Computed properties of Ti2PtS6 (P-3m1)

Ti2PtS6 was built from Hf2PtS6 (P-3m1; itself made from HfS2 by substitution) by replacing Hf by Ti.

Method
r2SCAN+D3(BJ): meta-GGA DFT (VASP), gave the structure
HSE06+D3(BJ): hybrid DFT (VASP), relaxed for itself
rev-vdW-DF2: plane-wave DFT (VASP), relaxed for itself
LDA: plane-wave DFT (GPAW), at the r2SCAN+D3(BJ) geometry

Computing times, on virtual CPUs of a shared Intel Xeon server
Method | k-points | One run
r2SCAN+D3(BJ) (VASP) | 10×10×2 | not given
rev-vdW-DF2 (VASP) | 10×10×2 | not given
LDA (GPAW) | 10×10×2 | 2.3 min on 2 CPUs
r2SCAN+rVV10 (VASP) | 10×10×2 | not given
HSE06+D3(BJ) (VASP) | 5×5×1 | not given
One run is the wall time to compute the 9-atom cell from scratch, at fixed geometry with those k-points, plus any analysis of its bands, orbitals and charges, which differs between methods. Semilocal runs correct the energies, forces and stresses of HSE06+D3(BJ) (VASP) for a coarse k-mesh, and a single run's time leaves them out.

Spin-orbit coupling is left out of the properties listed below, though the crystal holds Pt. The formation energy's elemental references include the S8 molecule. HSE06+D3(BJ) (VASP): In tests on layered crystals, this functional made a layer's own lattice about 1% too small, and put the layers about 3% too close. The HSE06+D3(BJ) k-mesh is coarse, which can put its gap about 0.05 eV off. The density of states is a broadened average over interpolated bands, and can be 20% or more from the value at the Fermi level itself.

Properties
Property | r2SCAN+D3(BJ) | HSE06+D3(BJ) | rev-vdW-DF2 | LDA
Band gap (eV) | 0.28 | 0.45 | 0.00 | 0.02
Formation energy (eV/atom) | −1.214 | −1.201 | −1.129 | n/a
Volume per atom (Å³) | 19.13 | 17.99 | 18.90 | n/a
Bulk modulus (GPa) | 46 | n/a | 43 | n/a
Density of states at E_F (states/eV per atom) | n/a | n/a | 0.17 | n/a
Shear modulus (GPa) | 32 | n/a | 31 | n/a

Structure
The crystal is trigonal (P-3m1). Its primitive cell in POSCAR format:
Ti2PtS6
1.0
3.4564 0 0
-1.7282 2.9933 0
0 0 16.6452
S Ti Pt
6 2 1
Direct
0.6667 0.3333 0.247
0.3333 0.6667 0.0767
0.6667 0.3333 0.5866
0.3333 0.6667 0.4134
0.6667 0.3333 0.9233
0.3333 0.6667 0.753
0 0 0.3302
0 0 0.6698
0 0 0